InB4PSb3As (P1)

This crystal was modelled from InAl4PSb4 (I-4; itself made from AlSb by substitution) by replacing Al by B, then replacing 25% of the Sb by As in an ordered pattern.

Method
We optimised the atoms and lattice with plane-wave r2SCAN in our DFT code. We then ran G0W0@HSE06 (VASP) on the result. For comparison we relaxed it with PBEsol (our DFT code).

Computing times, on virtual CPUs of a shared AMD EPYC server
Method | k-points | One run
r2SCAN (our DFT code) | 6×6×6 | 3 min on 1 CPU
PBEsol (our DFT code) | 6×6×6 | 1.7 min on 1 CPU
HSE06 (VASP) | 3×3×3 | not given
RS-DDH+SOC (our DFT code) | 3×3×3 | 4.5 min on 2 CPUs
G0W0@HSE06 (VASP) | 3×3×3 | not given
One run is the wall time to compute the 10-atom cell from scratch, at fixed geometry with those k-points, plus any analysis of its bands, orbitals and charges, which differs between methods. One run of RS-DDH+SOC (our DFT code) leaves out the run for its permittivity.

The G0W0@HSE06 k-mesh misses a band edge, which was reached by a step of 0.45 eV along the r2SCAN bands. Spin-orbit coupling is left out of the properties listed below, though the crystal holds Sb. The formation energy's elemental references include orthorhombic P.

Properties
Property | r2SCAN | G0W0@HSE06 | PBEsol
Band gap (eV) | 0.83 | 1.36 | 0.58
Formation energy (eV/atom) | 0.230 | n/a | 0.272
Volume per atom (Å³) | 18.15 | n/a | 17.79
Mean static permittivity | 13.9 | n/a | n/a
Bulk modulus (GPa) | n/a | n/a | 99

In r2SCAN the gap is indirect; the valence edge is mainly B p and Sb p.

Stability
At 0 K, r2SCAN finds no imaginary vibration at the zone centre. In r2SCAN it is unstable against its elements.

Structure
The crystal is triclinic, P1 (No. 1), with a = 5.274 Å, b = 6.375 Å, c = 6.466 Å, α = 80.5°, β = 66.2°, γ = 65.9°. Its sites are B (0.835, 0.597, 0.756), (0.389, 0.767, 0.432), (0.556, 0.220, 0.586), (0.198, 0.421, 0.238); P (0.246, 0.501, 0.504); In (0.031, 0.998, 0.984); As (0.525, 0.881, 0.649); Sb (0.058, 0.113, 0.353), (0.592, 0.344, 0.884), (0.820, 0.660, 0.114).